Relaxed structures from a DFT study of As on Zn's site in ZnInGaO4 (R3m)

They can include metastable forms and reference structures, such as a clean host or a free molecule. Learned potentials proposed many of the starting structures, and made any amorphous part.

A periodic cell (AsGa9In9O36Zn8, charge +3), relaxed in r2SCAN:
63
Lattice="-4.966 -8.6013 0 4.966 -8.6013 0 -1.6553 -4.7785 8.5883" pbc="T T T"
Zn -0.013 -11.462 0.002
Zn -3.238 -5.704 0.021
Zn -1.645 -2.945 0.021
O -0.005 -15.538 0.389
O -3.518 -9.438 0.401
O 3.521 -9.43 0.386
O -1.669 -12.403 0.553
O 1.638 -12.415 0.56
O -0.026 -9.557 0.553
O -1.629 -6.685 0.566
O 1.63 -6.676 0.554
O 0.008 -3.849 0.566
O 0.004 -17.205 2.39
O -1.586 -14.363 2.373
O 1.601 -14.367 2.406
O -3.317 -11.404 2.441
O 3.311 -11.404 2.405
O -1.714 -8.627 2.44
O 1.714 -8.647 2.373
Ga -1.65 -12.42 2.517
Ga 1.654 -12.422 2.533
Ga 0 -9.563 2.517
Ga -1.658 -6.693 2.529
Ga 1.679 -6.704 2.503
Ga 0.001 -3.817 2.529
O 0.01 -11.474 2.557
O 0.009 -5.739 2.583
Ga -0.003 -15.304 2.664
Ga -3.319 -9.552 2.696
Ga 3.32 -9.548 2.665
O -3.243 -15.332 4.429
O -1.622 -18.127 4.533
O -0.009 -15.337 4.532
O -1.692 -12.456 4.45
O 1.734 -12.47 4.49
O -5.011 -12.405 4.492
O 0.009 -9.509 4.451
O -1.694 -6.66 4.492
O -3.351 -9.534 4.565
In 0.051 -5.763 5.42
In -0.004 -11.466 5.479
In 1.619 -14.356 5.57
In -1.662 -14.335 5.585
In -3.316 -11.478 5.587
In 3.31 -11.426 5.57
In -1.65 -8.591 5.587
In 1.65 -8.596 5.587
In -0.004 -17.201 5.704
O -1.681 -16.232 6.642
O -3.354 -13.402 6.596
O 0.006 -13.362 6.604
O -1.64 -10.521 6.584
O 1.643 -10.527 6.605
O -0.003 -7.596 6.597
O -4.982 -10.544 6.666
O -3.293 -7.615 6.666
O -1.65 -4.78 6.817
Zn -3.261 -13.328 8.544
Zn -1.656 -10.513 8.541
Zn -0.021 -7.716 8.545
Zn -0.093 -13.32 8.554
Zn 1.557 -10.464 8.555
As -1.65 -4.782 8.553

A periodic cell (AsGa9In9O36Zn8, charge +2, atomic moments summing to 0.8 μB), relaxed in r2SCAN:
63
Lattice="-4.966 -8.6013 0 4.966 -8.6013 0 -1.6553 -4.7785 8.5883" pbc="T T T"
As -4.958 -8.601 0.006
Zn -3.262 -5.701 0.011
Zn -1.655 -2.925 0.009
O -0.021 -15.458 0.429
O 3.452 -9.453 0.425
O -3.436 -9.477 0.454
O -1.666 -12.404 0.553
O 1.638 -12.409 0.557
O -0.016 -9.548 0.552
O -1.642 -6.68 0.558
O 1.632 -6.673 0.552
O 0.003 -3.836 0.558
O 0.007 -17.2 2.397
O -1.607 -14.352 2.417
O 1.611 -14.353 2.429
O 3.311 -11.41 2.425
O 1.701 -8.628 2.414
Ga -1.65 -12.417 2.52
Ga 1.654 -12.415 2.527
O 0.008 -11.467 2.537
O -3.315 -11.42 2.463
Ga 0.003 -9.555 2.519
O -1.692 -8.611 2.464
Ga -1.657 -6.683 2.525
Ga 1.668 -6.693 2.508
Ga 0.001 -3.815 2.524
Ga -0.004 -15.289 2.639
Ga -3.302 -9.554 2.649
Ga 3.314 -9.546 2.639
O 0.004 -5.731 2.558
O -3.261 -15.32 4.441
O -1.624 -18.13 4.514
O -0.007 -15.329 4.515
O 1.719 -12.457 4.483
O -5.007 -12.408 4.487
O -1.68 -12.447 4.455
O -3.346 -9.534 4.531
O 0.01 -9.519 4.454
O -1.687 -6.659 4.488
In 0.04 -5.756 5.447
In -0.004 -11.461 5.491
In -1.661 -14.333 5.574
In 1.623 -14.349 5.558
In -3.313 -11.473 5.569
In 3.309 -11.428 5.558
In -1.65 -8.595 5.569
In 1.653 -8.597 5.576
In -0.006 -17.198 5.668
O -1.675 -16.232 6.633
O -3.345 -13.392 6.595
O 0.004 -13.363 6.598
O -4.978 -10.532 6.647
O -1.65 -10.514 6.587
O 1.647 -10.521 6.6
O -3.298 -7.622 6.646
O -0.004 -7.607 6.598
O -1.654 -4.775 6.799
Zn -3.27 -13.336 8.548
Zn -1.659 -10.508 8.544
Zn -1.67 -16.231 8.586
Zn -0.07 -13.328 8.555
Zn 1.575 -10.467 8.556
Zn -0.013 -7.692 8.552

A periodic cell (AsGa9In9O36Zn8, charge +1), relaxed in r2SCAN:
63
Lattice="-4.966 -8.6013 0 4.966 -8.6013 0 -1.6553 -4.7785 8.5883" pbc="T T T"
Zn -0.049 -11.442 0.032
Zn -3.294 -5.737 0.013
Zn -1.642 -2.877 0.014
O -0.11 -15.476 0.414
O 3.421 -9.358 0.427
O 1.651 -12.417 0.543
O -1.626 -12.516 0.578
O 0.099 -9.537 0.575
O -1.663 -6.702 0.574
O 1.604 -6.657 0.564
O 0.013 -3.803 0.573
O -2.747 -9.873 0.8
O 0.091 -17.243 2.428
O 1.585 -14.357 2.42
O 3.298 -11.391 2.421
O -1.617 -14.396 2.486
Ga -1.658 -12.461 2.531
Ga 1.627 -12.403 2.504
O -0.022 -11.452 2.514
Ga 0.034 -9.531 2.53
O 1.726 -8.596 2.492
Ga -1.666 -6.663 2.547
Ga 1.65 -6.68 2.521
O -0.016 -5.718 2.539
Ga -0.023 -3.818 2.548
Ga -0.008 -15.353 2.611
Ga -3.172 -9.627 2.59
Ga 3.364 -9.508 2.585
O -3.332 -11.568 2.688
O -1.571 -8.523 2.692
O 1.667 -12.428 4.441
O -1.616 -18.102 4.502
O -3.325 -15.276 4.47
O -0.028 -15.342 4.516
O -1.645 -12.461 4.487
O -5.077 -12.422 4.523
O -3.33 -9.538 4.513
O 0.04 -9.544 4.487
O -1.709 -6.588 4.522
In 1.582 -14.324 5.538
In -3.331 -11.471 5.519
In -0.023 -11.452 5.515
In 3.267 -11.403 5.534
In -1.658 -8.577 5.523
In -0.013 -5.722 5.529
In -1.689 -14.332 5.575
In 1.645 -8.568 5.564
In 0.002 -17.2 5.668
O -1.691 -16.224 6.649
O -3.367 -13.36 6.614
O -0.027 -13.354 6.592
O -4.992 -10.532 6.645
O -1.679 -10.496 6.592
O 1.625 -10.495 6.588
O -3.302 -7.606 6.648
O -0.037 -7.602 6.612
O -1.828 -4.681 6.716
As -6.556 -13.413 8.526
Zn -0.029 -13.3 8.541
Zn 1.578 -10.525 8.54
Zn -4.923 -16.304 8.582
Zn -3.23 -13.374 8.58
Zn -1.697 -10.484 8.56

A periodic cell (AsGa25In25O100Zn24, charge +3), relaxed in r2SCAN:
175
Lattice="-8.2766 -4.7785 8.5883 0 9.557 8.5883 -8.2766 4.7785 -8.5883" pbc="T T T"
O -8.27 4.774 -6.123
Ga -9.907 3.829 -5.854
Ga -6.635 3.83 -5.851
Ga -8.27 6.665 -5.855
O -9.891 3.84 -3.992
O -6.652 3.84 -3.989
O -8.271 6.645 -3.992
In -13.227 1.915 -3.065
In -3.314 1.913 -3.055
In -8.272 10.497 -3.065
In -9.923 1.896 -2.951
In -6.62 1.896 -2.951
In -4.952 4.784 -2.951
In -6.604 7.645 -2.952
In -11.589 4.784 -2.95
In -9.938 7.644 -2.95
In -8.271 4.775 -2.821
O -8.272 2.832 -1.895
O -11.603 2.851 -1.947
O -4.94 2.851 -1.946
O -9.952 5.746 -1.895
O -6.589 5.747 -1.895
O -8.271 8.622 -1.947
Zn -13.141 0.048 -0.045
Zn -3.406 0.049 -0.035
Zn -14.797 2.922 -0.044
Zn -11.565 2.876 0.023
Zn -4.983 2.877 0.023
Zn -1.746 2.925 -0.035
Zn -8.273 8.576 0.023
Zn -9.928 11.353 -0.043
Zn -6.612 11.356 -0.045
Zn -8.273 2.849 0.077
Zn -9.943 5.74 0.078
Zn -6.604 5.74 0.077
O -13.244 1.902 0.563
O -9.944 1.885 0.571
O -6.602 1.885 0.572
O -3.302 1.906 0.564
O -11.613 4.775 0.57
O -8.273 4.776 0.568
O -4.933 4.775 0.572
O -9.942 7.669 0.57
O -6.605 7.668 0.571
O -8.27 10.517 0.564
O -13.316 -0.045 2.422
O -3.227 -0.046 2.412
O -14.968 2.818 2.415
O -1.574 2.817 2.412
O -9.924 11.553 2.415
O -6.62 11.554 2.422
Ga -11.597 -0.969 2.537
Ga -8.274 -0.953 2.523
Ga -4.951 -0.97 2.535
O -9.947 -0.016 2.51
O -6.6 -0.016 2.511
Ga -13.262 1.895 2.539
Ga -9.938 1.902 2.536
Ga -6.607 1.902 2.535
Ga -3.282 1.894 2.539
O -11.611 2.848 2.512
O -4.933 2.848 2.515
O -8.272 2.855 2.499
Ga -14.91 4.771 2.534
Ga -11.594 4.772 2.535
Ga -8.273 4.776 2.538
Ga -4.951 4.771 2.535
Ga -1.636 4.772 2.535
O -13.259 5.722 2.507
O -9.936 5.736 2.496
O -6.609 5.736 2.499
O -3.286 5.724 2.511
Ga -13.235 7.641 2.522
Ga -3.311 7.642 2.523
Ga -9.93 7.655 2.535
Ga -6.617 7.655 2.536
O -11.585 8.621 2.507
O -8.273 8.631 2.512
O -4.96 8.622 2.51
Ga -11.587 10.526 2.534
Ga -8.273 10.537 2.539
Ga -4.959 10.527 2.537
O -11.62 -0.937 4.482
O -8.273 -0.912 4.471
O -4.92 -0.932 4.478
O -13.281 1.884 4.475
O -9.935 1.914 4.476
O -6.611 1.914 4.475
O -3.26 1.882 4.474
O -14.892 4.728 4.478
O -1.653 4.726 4.478
O -11.582 4.767 4.475
O -8.274 4.776 4.475
O -4.963 4.767 4.475
O -13.197 7.619 4.47
O -9.92 7.645 4.475
O -6.625 7.646 4.476
O -3.346 7.62 4.471
O -11.541 10.532 4.478
O -4.999 10.531 4.482
O -8.272 10.559 4.475
In -8.272 -2.8 5.488
In -9.934 0.018 5.547
In -6.609 0.02 5.544
In -11.584 2.864 5.545
In -4.96 2.863 5.542
In -13.223 5.714 5.544
In -3.322 5.713 5.544
In -14.834 8.564 5.483
In -11.56 8.594 5.544
In -8.273 8.599 5.545
In -4.983 8.593 5.547
In -1.711 8.563 5.488
In -8.272 2.87 5.551
In -9.923 5.729 5.553
In -6.622 5.728 5.551
O -9.916 -1.917 6.607
O -6.622 -1.915 6.599
O -11.569 0.965 6.631
O -8.271 0.956 6.609
O -4.973 0.966 6.631
O -13.222 3.825 6.632
O -9.928 3.819 6.61
O -6.615 3.819 6.608
O -3.323 3.823 6.63
O -14.892 6.695 6.598
O -11.582 6.686 6.609
O -8.272 6.688 6.61
O -4.964 6.684 6.609
O -1.653 6.692 6.599
O -13.245 9.549 6.598
O -9.924 9.537 6.632
O -6.621 9.536 6.632
O -3.298 9.545 6.607
Zn -11.567 0.972 8.602
Zn -8.272 0.991 8.564
Zn -4.979 0.971 8.603
Zn -13.216 3.828 8.603
Zn -9.92 3.826 8.568
Zn -6.627 3.826 8.562
Zn -3.331 3.827 8.603
Zn -11.553 6.67 8.564
Zn -8.273 6.678 8.568
Zn -4.994 6.668 8.564
Zn -9.923 9.531 8.603
Zn -6.625 9.531 8.602
O -8.266 -3.126 8.959
O -15.109 8.723 8.958
O -1.426 8.721 8.959
O -9.898 -0.005 9.156
O -6.649 -0.01 9.154
O -11.565 2.876 9.159
O -8.272 2.877 9.166
O -4.983 2.877 9.158
O -9.919 5.726 9.165
O -6.628 5.724 9.166
O -13.23 5.762 9.156
O -3.316 5.763 9.154
O -11.606 8.576 9.156
O -8.274 8.578 9.159
O -4.944 8.574 9.156
O -8.272 0.972 11.149
Ga -8.273 2.877 11.121
Ga -9.918 5.726 11.122
Ga -6.628 5.726 11.121
O -11.567 6.678 11.147
O -4.978 6.677 11.149
O -9.928 3.82 11.155
O -6.616 3.82 11.164
O -8.273 6.688 11.155
O -8.274 2.903 13.116
O -9.895 5.712 13.117
O -6.651 5.714 13.116
O -8.269 4.774 15.363
As -8.268 4.773 17.096

A periodic cell (AsGa25In25O100Zn24, charge +1), relaxed in r2SCAN:
175
Lattice="-8.2766 -4.7785 8.5883 0 9.557 8.5883 -8.2766 4.7785 -8.5883" pbc="T T T"
O -8.202 4.736 -6.155
Ga -6.489 3.747 -6.019
Ga -9.885 3.843 -5.984
Ga -8.271 6.638 -5.977
O -9.9 3.835 -4.074
O -6.624 3.823 -4.097
O -8.272 6.656 -4.07
In -6.622 1.893 -3.071
In -4.951 4.787 -3.071
In -13.238 1.918 -3.043
In -9.93 1.908 -2.985
In -3.319 1.915 -3.042
In -11.578 4.781 -3.001
In -8.255 4.764 -2.957
In -9.931 7.635 -2.998
In -6.618 7.645 -2.982
In -8.28 10.503 -3.042
O -8.259 2.848 -1.956
O -11.591 2.865 -1.959
O -4.974 2.87 -1.992
O -6.598 5.726 -1.956
O -8.278 8.605 -1.958
O -9.929 5.73 -1.945
Zn -9.879 0.011 0.006
Zn -6.607 0.004 -0.01
Zn -3.372 0.049 -0.042
Zn -14.862 2.861 -0.015
Zn -11.584 2.869 0.016
Zn -8.267 2.866 0.014
Zn -4.996 2.883 -0.03
Zn -1.728 2.892 -0.041
Zn -9.939 5.738 0.027
Zn -6.617 5.723 0.014
Zn -3.307 5.717 -0.009
Zn -4.949 8.548 0.007
Zn -8.276 8.596 0.018
Zn -9.909 11.438 -0.016
O -13.243 1.885 0.559
O -9.927 1.92 0.564
O -6.615 1.907 0.567
O -3.34 1.927 0.558
O -11.604 4.782 0.56
O -8.279 4.778 0.561
O -4.96 4.773 0.567
O -6.626 7.635 0.564
O -9.944 7.657 0.56
O -8.253 10.526 0.559
O -14.948 2.829 2.422
O -9.925 11.529 2.422
Ga -4.947 -0.957 2.533
Ga -11.552 -0.949 2.53
Ga -8.253 -0.945 2.525
O -9.895 0.014 2.532
O -6.591 0.002 2.516
O -3.254 -0.021 2.465
Ga -13.238 1.918 2.539
Ga -9.928 1.918 2.533
Ga -6.614 1.912 2.533
Ga -3.302 1.906 2.528
O -1.608 2.826 2.463
O -11.59 2.876 2.503
O -8.269 2.868 2.514
O -4.954 2.859 2.528
Ga -14.91 4.767 2.53
Ga -11.591 4.783 2.532
Ga -8.277 4.778 2.533
Ga -4.963 4.77 2.533
Ga -1.644 4.761 2.533
O -13.258 5.728 2.503
O -9.935 5.735 2.499
O -6.619 5.726 2.514
O -3.298 5.704 2.516
Ga -13.243 7.645 2.526
Ga -9.938 7.646 2.531
Ga -6.625 7.638 2.533
Ga -3.308 7.617 2.525
O -11.59 8.617 2.502
O -8.286 8.598 2.501
O -4.96 8.561 2.531
Ga -11.584 10.528 2.529
Ga -8.28 10.505 2.539
Ga -4.955 10.477 2.529
O -6.624 11.374 2.649
O -13.163 0.049 2.65
O -11.554 -0.966 4.491
O -8.255 -0.92 4.477
O -4.938 -0.944 4.482
O -9.941 1.933 4.482
O -6.62 1.915 4.484
O -3.288 1.898 4.475
O -13.269 1.967 4.491
O -1.651 4.746 4.483
O -14.903 4.751 4.476
O -11.591 4.788 4.48
O -8.289 4.785 4.482
O -4.969 4.774 4.484
O -13.228 7.636 4.475
O -9.943 7.643 4.48
O -6.645 7.641 4.482
O -3.331 7.607 4.477
O -11.567 10.529 4.475
O -8.338 10.507 4.49
O -4.941 10.487 4.491
In -8.293 -2.812 5.498
In -9.932 0.023 5.544
In -4.966 2.866 5.547
In -14.879 8.589 5.515
In -4.986 8.588 5.543
In -1.712 8.586 5.497
In -6.611 0.014 5.56
In -11.59 2.879 5.561
In -8.281 2.876 5.551
In -13.239 5.728 5.556
In -9.94 5.738 5.567
In -6.632 5.732 5.551
In -3.318 5.716 5.56
In -11.581 8.6 5.556
In -8.29 8.597 5.56
O -9.932 -1.899 6.597
O -6.628 -1.918 6.613
O -11.593 0.961 6.611
O -8.277 0.963 6.615
O -4.962 0.962 6.623
O -13.241 3.834 6.631
O -9.936 3.827 6.622
O -6.623 3.823 6.613
O -3.315 3.815 6.624
O -14.911 6.703 6.602
O -11.601 6.697 6.632
O -8.283 6.69 6.622
O -4.973 6.685 6.615
O -1.653 6.698 6.613
O -9.942 9.549 6.63
O -3.322 9.549 6.597
O -13.261 9.561 6.602
O -6.629 9.557 6.61
As -16.495 9.522 8.523
Zn -8.28 0.964 8.576
Zn -4.98 0.961 8.595
Zn -9.933 3.825 8.585
Zn -6.63 3.827 8.576
Zn -3.324 3.832 8.596
Zn -14.833 6.608 8.57
Zn -11.6 6.696 8.612
Zn -8.28 6.688 8.585
Zn -4.976 6.687 8.576
Zn -13.139 9.542 8.569
O -8.374 -3.03 9
O -1.567 8.767 9.005
O -6.641 -0.023 9.145
O -3.302 5.762 9.145
O -9.918 -0.015 9.152
O -11.564 2.837 9.155
O -8.275 2.867 9.157
O -4.979 2.873 9.153
O -13.198 5.648 9.165
O -9.924 5.728 9.159
O -6.621 5.732 9.157
O -11.492 8.604 9.165
O -8.241 8.595 9.155
O -4.948 8.596 9.152
O -14.386 8.307 9.342
O -8.278 0.963 11.122
Ga -8.279 2.872 11.118
O -9.937 3.815 11.127
O -6.624 3.824 11.127
Ga -9.935 5.735 11.115
Ga -6.627 5.733 11.118
O -11.588 6.689 11.106
O -8.273 6.697 11.126
O -4.974 6.687 11.122
O -8.282 2.89 13.095
O -9.927 5.73 13.071
O -6.645 5.725 13.095
O -8.404 4.851 15.262

A periodic cell (AsGa9In9O36Zn8, charge +3), relaxed in HSE06:
63
Lattice="-4.966 -8.6013 0 4.966 -8.6013 0 -1.6553 -4.7785 8.5883" pbc="T T T"
Zn -0.015 -11.46 0.009
Zn -3.236 -5.713 0.014
Zn -1.636 -2.943 0.014
O -0.002 -15.567 0.359
O -3.544 -9.423 0.36
O 3.548 -9.418 0.358
O -1.676 -12.411 0.562
O 1.65 -12.422 0.563
O -0.022 -9.547 0.562
O -1.633 -6.691 0.573
O 1.637 -6.68 0.559
O 0.011 -3.844 0.572
O -1.577 -14.37 2.385
O 1.592 -14.373 2.419
O -3.318 -11.393 2.449
O 3.312 -11.394 2.418
O 1.725 -8.651 2.386
O -1.725 -8.633 2.449
O 0.006 -17.206 2.456
Ga -1.649 -12.421 2.524
Ga 1.652 -12.422 2.53
O 0.01 -11.474 2.537
Ga 0 -9.564 2.524
Ga -1.664 -6.697 2.529
Ga 1.684 -6.706 2.5
Ga 0.002 -3.812 2.529
O 0.008 -5.739 2.57
Ga -0.004 -15.316 2.697
Ga -3.328 -9.547 2.733
Ga 3.33 -9.541 2.698
O -3.243 -15.33 4.428
O -1.689 -12.452 4.455
O 1.723 -12.463 4.489
O -5.009 -12.407 4.493
O 0.008 -9.514 4.455
O -1.692 -6.661 4.493
O -1.628 -18.124 4.557
O -0.016 -15.333 4.557
O -3.348 -9.536 4.593
In 0.061 -5.769 5.395
In -0.008 -11.463 5.487
In 1.614 -14.356 5.551
In -1.668 -14.333 5.586
In -3.313 -11.48 5.587
In 3.308 -11.422 5.551
In -1.646 -8.593 5.587
In 1.647 -8.591 5.587
In -0.007 -17.199 5.719
O -1.685 -16.229 6.643
O -3.355 -13.401 6.585
O 0.005 -13.361 6.592
O -1.64 -10.52 6.585
O 1.642 -10.525 6.593
O -0.003 -7.595 6.585
O -4.984 -10.547 6.654
O -3.29 -7.612 6.654
O -1.657 -4.776 6.768
Zn -3.264 -13.331 8.542
Zn -0.084 -13.32 8.548
Zn 1.561 -10.47 8.548
Zn -0.02 -7.711 8.542
As -1.652 -4.781 8.487
Zn -1.656 -10.513 8.551

A periodic cell (AsGa9In9O36Zn8, charge +1), relaxed in HSE06:
63
Lattice="-4.966 -8.6013 0 4.966 -8.6013 0 -1.6553 -4.7785 8.5883" pbc="T T T"
Zn -0.051 -11.44 0.018
O -0.119 -15.463 0.41
O 3.394 -9.368 0.411
O 1.641 -12.418 0.538
O -1.641 -12.503 0.566
O 0.076 -9.531 0.566
O -1.676 -6.699 0.559
O 1.593 -6.654 0.554
O -0.003 -3.799 0.559
O -2.808 -9.845 0.781
O 0.055 -17.235 2.423
O 1.579 -14.356 2.418
O 3.29 -11.391 2.418
O -1.63 -14.387 2.481
Ga -1.669 -12.453 2.519
Ga 1.617 -12.402 2.496
O -0.031 -11.45 2.502
Ga 0.018 -9.529 2.519
O 1.712 -8.595 2.483
Ga -1.675 -6.666 2.53
Ga 1.64 -6.68 2.51
O -0.027 -5.717 2.528
Ga -0.03 -3.816 2.531
Ga -0.019 -15.34 2.593
Ga -3.202 -9.619 2.577
Ga 3.342 -9.515 2.593
O -3.34 -11.561 2.664
O -1.589 -8.528 2.666
O 1.653 -12.423 4.431
O -1.638 -18.107 4.499
O -3.331 -15.278 4.458
O -0.035 -15.332 4.498
O -1.658 -12.453 4.476
O -3.338 -9.54 4.497
O 0.024 -9.54 4.477
O -1.716 -6.592 4.509
O -0.115 -3.819 4.51
In 1.575 -14.322 5.52
In -3.341 -11.466 5.51
In -0.035 -11.447 5.5
In 3.258 -11.405 5.52
In -1.671 -8.574 5.511
In -0.017 -5.724 5.498
In -0.012 -17.195 5.636
In -1.697 -14.33 5.553
In 1.629 -8.567 5.553
O -1.699 -16.221 6.624
O -3.375 -13.361 6.586
O -0.039 -13.351 6.567
O -5.002 -10.519 6.617
O -1.689 -10.492 6.572
O 1.613 -10.492 6.568
O -3.322 -7.61 6.618
O -0.047 -7.598 6.587
O 3.12 -13.269 6.697
Zn -0.048 -13.298 8.524
Zn -1.709 -10.48 8.548
Zn 1.562 -10.514 8.524
As -1.624 -4.801 8.517
Zn -3.253 -13.382 8.564
Zn -4.961 -10.512 8.581
Zn -3.311 -7.651 8.582
Zn 0.03 -7.691 8.565

A periodic cell (AsGa9In9O36Zn8, charge +2, net moment 1 μB), relaxed in HSE06:
63
Lattice="-4.966 -8.6013 0 4.966 -8.6013 0 -1.6553 -4.7785 8.5883" pbc="T T T"
Zn -0.014 -11.458 0.013
Zn -3.237 -5.711 0.009
Zn -1.635 -2.935 0.009
O -0.004 -15.554 0.371
O -3.534 -9.426 0.382
O 3.538 -9.416 0.369
O -1.674 -12.413 0.557
O 1.655 -12.42 0.558
O -0.016 -9.542 0.558
O -1.636 -6.688 0.567
O 1.641 -6.678 0.553
O 0.01 -3.836 0.567
O -1.585 -14.362 2.393
O 1.592 -14.367 2.423
O -3.318 -11.394 2.448
O 3.31 -11.39 2.422
O -1.72 -8.627 2.448
O 1.717 -8.641 2.393
O 0.002 -17.2 2.451
Ga -1.652 -12.417 2.522
Ga 1.651 -12.417 2.524
O 0.006 -11.468 2.522
Ga -0.001 -9.557 2.522
Ga -1.665 -6.693 2.525
Ga 1.681 -6.7 2.499
Ga 0.001 -3.807 2.526
O 0.006 -5.733 2.556
Ga -0.007 -15.309 2.686
Ga -3.328 -9.543 2.715
Ga 3.326 -9.535 2.687
O -3.248 -15.322 4.432
O 1.717 -12.455 4.482
O -5.008 -12.403 4.488
O -1.686 -12.443 4.456
O 0.006 -9.514 4.456
O -1.69 -6.658 4.487
O -1.629 -18.116 4.553
O -0.019 -15.329 4.552
O -3.348 -9.532 4.582
In 0.055 -5.761 5.405
In 1.614 -14.35 5.542
In -0.007 -11.459 5.497
In 3.307 -11.418 5.543
In -1.667 -14.328 5.588
In -3.313 -11.474 5.585
In -1.647 -8.589 5.584
In 1.648 -8.587 5.588
In -0.007 -17.194 5.716
O -1.684 -16.225 6.646
O -3.354 -13.395 6.589
O 0.007 -13.358 6.594
O -1.643 -10.514 6.59
O 1.645 -10.522 6.595
O -0.004 -7.592 6.589
O -4.984 -10.542 6.652
O -3.289 -7.607 6.652
O -1.651 -4.775 6.776
Zn -3.262 -13.332 8.544
Zn -0.077 -13.321 8.547
Zn 1.571 -10.472 8.548
Zn -0.015 -7.708 8.543
As -1.651 -4.778 8.503
Zn -1.655 -10.509 8.559

A periodic cell (AsGa9In9O36Zn8, charge +3), relaxed in DD-RSH-CAM:
63
Lattice="-4.966 -8.6013 0 4.966 -8.6013 0 -1.6553 -4.7785 8.5883" pbc="T T T"
Zn -0.014 -11.461 0.012
Zn -3.237 -5.718 0.014
Zn -1.633 -2.939 0.014
O -0.003 -15.587 0.358
O -3.563 -9.412 0.352
O 3.565 -9.407 0.357
O -1.68 -12.413 0.571
O 1.655 -12.425 0.571
O -0.022 -9.542 0.571
O -1.635 -6.69 0.58
O 1.637 -6.68 0.567
O 0.009 -3.842 0.58
O -1.575 -14.373 2.392
O 1.588 -14.376 2.424
O 3.312 -11.39 2.423
O 1.728 -8.652 2.393
O 0.007 -17.207 2.487
Ga -1.647 -12.42 2.525
Ga 1.651 -12.421 2.528
O 0.011 -11.475 2.527
O -3.32 -11.389 2.454
Ga 0 -9.567 2.525
O -1.729 -8.633 2.455
Ga -1.665 -6.697 2.529
Ga 1.684 -6.707 2.5
Ga 0.001 -3.811 2.529
O 0.007 -5.738 2.561
Ga -0.004 -15.32 2.707
Ga -3.332 -9.545 2.748
Ga 3.334 -9.539 2.708
O -3.245 -15.329 4.426
O -1.685 -12.451 4.453
O 1.722 -12.463 4.487
O -5.01 -12.412 4.493
O 0.008 -9.518 4.453
O -1.688 -6.658 4.493
O -1.631 -18.125 4.561
O -0.016 -15.33 4.56
O -3.344 -9.538 4.599
In 0.067 -5.772 5.388
In 1.612 -14.358 5.542
In -0.008 -11.464 5.488
In 3.308 -11.42 5.542
In -1.668 -14.334 5.581
In -3.312 -11.481 5.582
In -1.645 -8.593 5.582
In 1.648 -8.591 5.581
In -0.007 -17.199 5.713
O -1.684 -16.23 6.634
O -3.351 -13.401 6.574
O 0.004 -13.363 6.583
O -4.984 -10.546 6.643
O -1.64 -10.52 6.579
O 1.643 -10.524 6.583
O -3.291 -7.612 6.643
O -0.002 -7.599 6.574
O -1.664 -4.772 6.766
Zn -3.267 -13.328 8.544
Zn -0.024 -7.71 8.544
As -1.654 -4.78 8.467
Zn -0.08 -13.319 8.552
Zn -1.656 -10.513 8.559
Zn 1.562 -10.474 8.552

A periodic cell (AsGa9In9O36Zn8, charge +1), relaxed in DD-RSH-CAM:
63
Lattice="-4.966 -8.6013 0 4.966 -8.6013 0 -1.6553 -4.7785 8.5883" pbc="T T T"
Zn -0.046 -11.442 0.025
O -0.137 -15.48 0.395
O 3.404 -9.343 0.395
O -1.64 -12.502 0.578
O 1.648 -12.42 0.551
O 0.076 -9.531 0.577
O -1.675 -6.699 0.572
O 1.588 -6.652 0.565
O -0.002 -3.802 0.572
O -2.793 -9.854 0.806
O 0.054 -17.233 2.44
O 1.571 -14.362 2.415
O 3.291 -11.381 2.414
O -1.626 -14.39 2.475
Ga -1.67 -12.455 2.523
Ga 1.617 -12.402 2.499
O -0.029 -11.451 2.496
Ga 0.02 -9.529 2.523
O 1.718 -8.598 2.477
Ga -1.675 -6.665 2.535
Ga 1.644 -6.683 2.511
O -0.025 -5.719 2.534
Ga -0.031 -3.818 2.536
Ga -0.023 -15.345 2.609
Ga -3.199 -9.621 2.584
Ga 3.347 -9.509 2.609
O -3.343 -11.567 2.67
O -1.585 -8.523 2.67
O 1.655 -12.423 4.429
O -1.638 -18.109 4.505
O -3.324 -15.284 4.455
O -0.034 -15.33 4.505
O -1.655 -12.455 4.476
O -3.334 -9.543 4.498
O 0.027 -9.541 4.477
O -1.717 -6.586 4.514
O -0.121 -3.821 4.515
In 1.57 -14.321 5.518
In -3.34 -11.469 5.502
In -0.035 -11.447 5.494
In 3.255 -11.402 5.519
In -1.669 -8.573 5.502
In -0.008 -5.73 5.479
In -0.009 -17.197 5.631
In -1.695 -14.33 5.55
In 1.631 -8.569 5.551
O -1.696 -16.222 6.614
O -3.375 -13.367 6.572
O -0.044 -13.35 6.557
O -5 -10.518 6.607
O -1.691 -10.49 6.558
O 1.609 -10.488 6.559
O -3.323 -7.612 6.608
O -0.042 -7.596 6.573
O 3.088 -13.251 6.691
Zn -0.051 -13.295 8.526
Zn -1.708 -10.482 8.548
Zn 1.555 -10.511 8.527
As -1.647 -4.784 8.483
Zn -4.933 -16.286 8.572
Zn -3.259 -13.389 8.571
Zn -4.957 -10.516 8.582
Zn -3.304 -7.652 8.582
